Relaxed structures: PtNi3GeSi3

Biaxial strain was applied to PtNi3GeSi3 in the (010) plane. Positive strain is tensile. Indices refer to the conventional cell of the ordered crystal (Pm). The atoms and the rest of the lattice relaxed, so that the only stress is the imposed one.

PtNi3GeSi3 (Pm), relaxed in PBEsol (VASP):
{"group": "Pm", "cell": {"a": 5.234, "b": 3.448, "c": 5.741, "beta": 90.16}, "sites": [["Ge", "1a", 0.1907, 0, 0.5993], ["Ni", "1a", 0.5084, 0, 0.3066], ["Ni", "1b", 0.4984, 0.5, 0.6953], ["Ni", "1b", 0.9869, 0.5, 0.8098], ["Pt", "1a", 0.0033, 0, 0.1842], ["Si", "1a", 0.6738, 0, 0.9039], ["Si", "1b", 0.3315, 0.5, 0.0754], ["Si", "1b", 0.8069, 0.5, 0.4254]]}

PtNi3GeSi3 (Pm), -1.2% biaxial strain in the (010) plane, relaxed in PBEsol (VASP):
{"group": "Pm", "cell": {"a": 5.171, "b": 3.498, "c": 5.671, "beta": 90.16}, "sites": [["Ge", "1a", 0.1895, 0, 0.6034], ["Ni", "1a", 0.5092, 0, 0.3074], ["Ni", "1b", 0.4968, 0.5, 0.6945], ["Ni", "1b", 0.9864, 0.5, 0.8107], ["Pt", "1a", 0.0045, 0, 0.1836], ["Si", "1a", 0.6728, 0, 0.8995], ["Si", "1b", 0.3332, 0.5, 0.079], ["Si", "1b", 0.8077, 0.5, 0.4219]]}

PtNi3GeSi3 (Pm), +1.2% biaxial strain in the (010) plane, relaxed in PBEsol (VASP):
{"group": "Pm", "cell": {"a": 5.297, "b": 3.394, "c": 5.809, "beta": 90.16}, "sites": [["Ge", "1a", 0.1917, 0, 0.5954], ["Ni", "1a", 0.5077, 0, 0.3062], ["Ni", "1b", 0.5, 0.5, 0.6958], ["Ni", "1b", 0.9871, 0.5, 0.8092], ["Pt", "1a", 0.0023, 0, 0.1846], ["Si", "1a", 0.6749, 0, 0.9079], ["Si", "1b", 0.3299, 0.5, 0.0719], ["Si", "1b", 0.8063, 0.5, 0.4289]]}

PtNi3GeSi3 (Pm), +2.4% biaxial strain in the (010) plane, relaxed in PBEsol (VASP):
{"group": "Pm", "cell": {"a": 5.359, "b": 3.333, "c": 5.878, "beta": 90.16}, "sites": [["Ge", "1a", 0.1925, 0, 0.5914], ["Ni", "1a", 0.5073, 0, 0.306], ["Ni", "1b", 0.5015, 0.5, 0.696], ["Ni", "1b", 0.9869, 0.5, 0.8087], ["Pt", "1a", 0.0014, 0, 0.1849], ["Si", "1a", 0.6757, 0, 0.9122], ["Si", "1b", 0.3287, 0.5, 0.0684], ["Si", "1b", 0.806, 0.5, 0.4325]]}

PtNi3GeSi3 (Pm), +2.4% biaxial strain in the (010) plane, other dimensions held, relaxed in PBEsol (VASP):
{"group": "Pm", "cell": {"a": 5.359, "b": 3.449, "c": 5.878, "beta": 90.16}, "sites": [["Ge", "1a", 0.1943, 0, 0.5955], ["Ni", "1a", 0.506, 0, 0.3035], ["Ni", "1b", 0.5027, 0.5, 0.6988], ["Ni", "1b", 0.9886, 0.5, 0.8078], ["Pt", "1a", 0.0003, 0, 0.186], ["Si", "1a", 0.677, 0, 0.9085], ["Si", "1b", 0.3263, 0.5, 0.0723], ["Si", "1b", 0.8049, 0.5, 0.4274]]}
